Relaxed structures: SnTeO4

In SnTeO4, every Sn atom was replaced by Si or Ge. Each began in the structure of SnTeO4, and the atoms and the lattice relaxed within its symmetry.

GeTeO4 (Cmmm), held on the lattice of SnTeO4, relaxed in PBEsol (Quantum ESPRESSO):
{"group": "Cmmm", "cell": {"a": 6.967, "b": 6.982, "c": 3.307}, "sites": [["Ge", "2c", 0, 0.5, 0.5], ["O", "4h", 0.216, 0, 0.5], ["O", "4i", 0, 0.3246, 0], ["Te", "2a", 0, 0, 0]]}
